Relaxed structures: MgGeO3

A uniaxial stress strained MgGeO3 along [1-100]. Positive strain is tensile. The atoms and the rest of the lattice relaxed, so that the only stress is the imposed one.

MgGeO3 (R-3), relaxed in optPBE-vdW (VASP):
{"group": "R-3", "cell": {"a": 5.013, "c": 13.883}, "sites": [["Ge", "6c", 0, 0, 0.3472], ["Mg", "6c", 0, 0, 0.1414], ["O", "18f", 0.0186, 0.6432, 0.922]]}

MgGeO3 (R-3), -0.5% uniaxial strain along [1-100], relaxed in HSE06 (VASP):
{"group": "P-1", "cell": {"a": 4.92, "b": 4.92, "c": 5.393, "alpha": 62.88, "beta": 62.94, "gamma": 60.34}, "sites": [["Ge", "2i", 0.346, 0.3457, 0.9614], ["Mg", "2i", 0.1423, 0.1416, 0.5754], ["O", "2i", 0.0593, 0.4534, 0.7687], ["O", "2i", 0.2815, 0.94, 0.2311], ["O", "2i", 0.4534, 0.7185, 0.7685]]}

MgGeO3 (R-3), -0.5% uniaxial strain along [1-100], relaxed in PBEsol (VASP):
{"group": "P-1", "cell": {"a": 4.945, "b": 4.945, "c": 5.406, "alpha": 62.8, "beta": 62.87, "gamma": 60.34}, "sites": [["Ge", "2i", 0.3464, 0.3462, 0.9601], ["Mg", "2i", 0.1421, 0.1414, 0.5758], ["O", "2i", 0.059, 0.4545, 0.7666], ["O", "2i", 0.2802, 0.9402, 0.2332], ["O", "2i", 0.4544, 0.7199, 0.7664]]}

MgGeO3 (R-3), -0.5% uniaxial strain along [1-100], relaxed in r2SCAN (VASP):
{"group": "P-1", "cell": {"a": 4.929, "b": 4.929, "c": 5.392, "alpha": 62.89, "beta": 62.83, "gamma": 60.34}, "sites": [["Ge", "2i", 0.346, 0.3462, 0.9608], ["Mg", "2i", 0.142, 0.1427, 0.574], ["O", "2i", 0.06, 0.7202, 0.7674], ["O", "2i", 0.2798, 0.5468, 0.233], ["O", "2i", 0.4533, 0.0592, 0.7672]]}

MgGeO3 (R-3), -0.5% uniaxial strain along [1-100], relaxed in optPBE-vdW (VASP):
{"group": "P-1", "cell": {"a": 4.997, "b": 4.997, "c": 5.457, "alpha": 62.77, "beta": 62.84, "gamma": 60.34}, "sites": [["Ge", "2i", 0.3469, 0.3466, 0.9586], ["Mg", "2i", 0.1422, 0.1415, 0.5754], ["O", "2i", 0.0591, 0.4535, 0.7662], ["O", "2i", 0.2787, 0.9403, 0.2336], ["O", "2i", 0.4535, 0.7212, 0.7659]]}

MgGeO3 (R-3), -1% uniaxial strain along [1-100], relaxed in HSE06 (VASP):
{"group": "P-1", "cell": {"a": 4.903, "b": 4.904, "c": 5.392, "alpha": 62.99, "beta": 63.12, "gamma": 60.68}, "sites": [["Ge", "2i", 0.3458, 0.3452, 0.9615], ["Mg", "2i", 0.1432, 0.1417, 0.5749], ["O", "2i", 0.059, 0.4535, 0.7688], ["O", "2i", 0.2813, 0.9396, 0.2308], ["O", "2i", 0.4535, 0.7186, 0.7683]]}

MgGeO3 (R-3), -1% uniaxial strain along [1-100], relaxed in PBEsol (VASP):
{"group": "P-1", "cell": {"a": 4.929, "b": 4.929, "c": 5.404, "alpha": 62.92, "beta": 63.05, "gamma": 60.68}, "sites": [["Ge", "2i", 0.3462, 0.3456, 0.9603], ["Mg", "2i", 0.143, 0.1415, 0.5753], ["O", "2i", 0.0586, 0.4547, 0.7667], ["O", "2i", 0.2801, 0.9398, 0.2329], ["O", "2i", 0.4544, 0.72, 0.7662]]}

MgGeO3 (R-3), -1% uniaxial strain along [1-100], relaxed in r2SCAN (VASP):
{"group": "P-1", "cell": {"a": 4.912, "b": 4.912, "c": 5.39, "alpha": 63.07, "beta": 62.94, "gamma": 60.67}, "sites": [["Ge", "2i", 0.3455, 0.346, 0.9609], ["Mg", "2i", 0.1422, 0.1435, 0.5736], ["O", "2i", 0.0604, 0.7203, 0.7676], ["O", "2i", 0.2797, 0.5467, 0.2332], ["O", "2i", 0.4534, 0.0588, 0.7672]]}

MgGeO3 (R-3), -1% uniaxial strain along [1-100], relaxed in optPBE-vdW (VASP):
{"group": "P-1", "cell": {"a": 4.98, "b": 4.98, "c": 5.455, "alpha": 62.88, "beta": 63.01, "gamma": 60.67}, "sites": [["Ge", "2i", 0.3467, 0.3461, 0.9588], ["Mg", "2i", 0.1431, 0.1417, 0.575], ["O", "2i", 0.0588, 0.4536, 0.7662], ["O", "2i", 0.2787, 0.9399, 0.2334], ["O", "2i", 0.4535, 0.7213, 0.7658]]}

MgGeO3 (R-3), -1.5% uniaxial strain along [1-100], relaxed in HSE06 (VASP):
{"group": "P-1", "cell": {"a": 4.887, "b": 4.887, "c": 5.391, "alpha": 63.09, "beta": 63.29, "gamma": 61.02}, "sites": [["Ge", "2i", 0.3455, 0.3447, 0.9617], ["Mg", "2i", 0.144, 0.1419, 0.5745], ["O", "2i", 0.0586, 0.4536, 0.7688], ["O", "2i", 0.2812, 0.9392, 0.2306], ["O", "2i", 0.4536, 0.7187, 0.7681]]}

MgGeO3 (R-3), -1.5% uniaxial strain along [1-100], relaxed in PBEsol (VASP):
{"group": "P-1", "cell": {"a": 4.913, "b": 4.913, "c": 5.403, "alpha": 63.03, "beta": 63.23, "gamma": 61.02}, "sites": [["Ge", "2i", 0.3459, 0.3451, 0.9605], ["Mg", "2i", 0.1438, 0.1417, 0.5749], ["O", "2i", 0.0582, 0.4548, 0.7667], ["O", "2i", 0.2801, 0.9393, 0.2327], ["O", "2i", 0.4544, 0.7201, 0.7661]]}

MgGeO3 (R-3), -1.5% uniaxial strain along [1-100], relaxed in r2SCAN (VASP):
{"group": "P-1", "cell": {"a": 4.896, "b": 4.896, "c": 5.389, "alpha": 63.25, "beta": 63.06, "gamma": 61.01}, "sites": [["Ge", "2i", 0.3449, 0.3457, 0.9611], ["Mg", "2i", 0.1423, 0.1444, 0.5732], ["O", "2i", 0.0609, 0.7204, 0.7679], ["O", "2i", 0.2796, 0.5467, 0.2334], ["O", "2i", 0.4536, 0.0584, 0.7673]]}

MgGeO3 (R-3), -1.5% uniaxial strain along [1-100], relaxed in optPBE-vdW (VASP):
{"group": "P-1", "cell": {"a": 4.964, "b": 4.964, "c": 5.454, "alpha": 62.99, "beta": 63.18, "gamma": 61.01}, "sites": [["Ge", "2i", 0.3464, 0.3456, 0.959], ["Mg", "2i", 0.1439, 0.1418, 0.5746], ["O", "2i", 0.0585, 0.4537, 0.7662], ["O", "2i", 0.2786, 0.9395, 0.2331], ["O", "2i", 0.4536, 0.7214, 0.7656]]}

MgGeO3 (R-3), -1.5% uniaxial strain along [1-100], other dimensions held, relaxed in HSE06 (VASP):
{"group": "P-1", "cell": {"a": 4.881, "b": 4.881, "c": 5.372, "alpha": 63.2, "beta": 63.2, "gamma": 60.75}, "sites": [["Ge", "2i", 0.3452, 0.3458, 0.9614], ["Mg", "2i", 0.1417, 0.1437, 0.5739], ["O", "2i", 0.0602, 0.7194, 0.7688], ["O", "2i", 0.281, 0.5469, 0.232], ["O", "2i", 0.4532, 0.0591, 0.7682]]}

MgGeO3 (R-3), -1.5% uniaxial strain along [1-100], other dimensions held, relaxed in PBEsol (VASP):
{"group": "P-1", "cell": {"a": 4.906, "b": 4.906, "c": 5.385, "alpha": 63.12, "beta": 63.12, "gamma": 60.75}, "sites": [["Ge", "2i", 0.3456, 0.3462, 0.9602], ["Mg", "2i", 0.1415, 0.1436, 0.5744], ["O", "2i", 0.0601, 0.7206, 0.7667], ["O", "2i", 0.2797, 0.546, 0.234], ["O", "2i", 0.4544, 0.0588, 0.7661]]}

MgGeO3 (R-3), -1.5% uniaxial strain along [1-100], other dimensions held, relaxed in r2SCAN (VASP):
{"group": "P-1", "cell": {"a": 4.89, "b": 4.89, "c": 5.371, "alpha": 63.15, "beta": 63.15, "gamma": 60.75}, "sites": [["Ge", "2i", 0.3454, 0.346, 0.9608], ["Mg", "2i", 0.1422, 0.1441, 0.5726], ["O", "2i", 0.0603, 0.721, 0.7673], ["O", "2i", 0.2793, 0.5472, 0.2335], ["O", "2i", 0.4531, 0.059, 0.7667]]}

MgGeO3 (R-3), -1.5% uniaxial strain along [1-100], other dimensions held, relaxed in optPBE-vdW (VASP):
{"group": "P-1", "cell": {"a": 4.957, "b": 4.957, "c": 5.436, "alpha": 63.09, "beta": 63.09, "gamma": 60.75}, "sites": [["Ge", "2i", 0.3461, 0.3467, 0.9588], ["Mg", "2i", 0.1416, 0.1436, 0.574], ["O", "2i", 0.0599, 0.722, 0.7663], ["O", "2i", 0.2785, 0.5469, 0.2344], ["O", "2i", 0.4533, 0.0589, 0.7657]]}
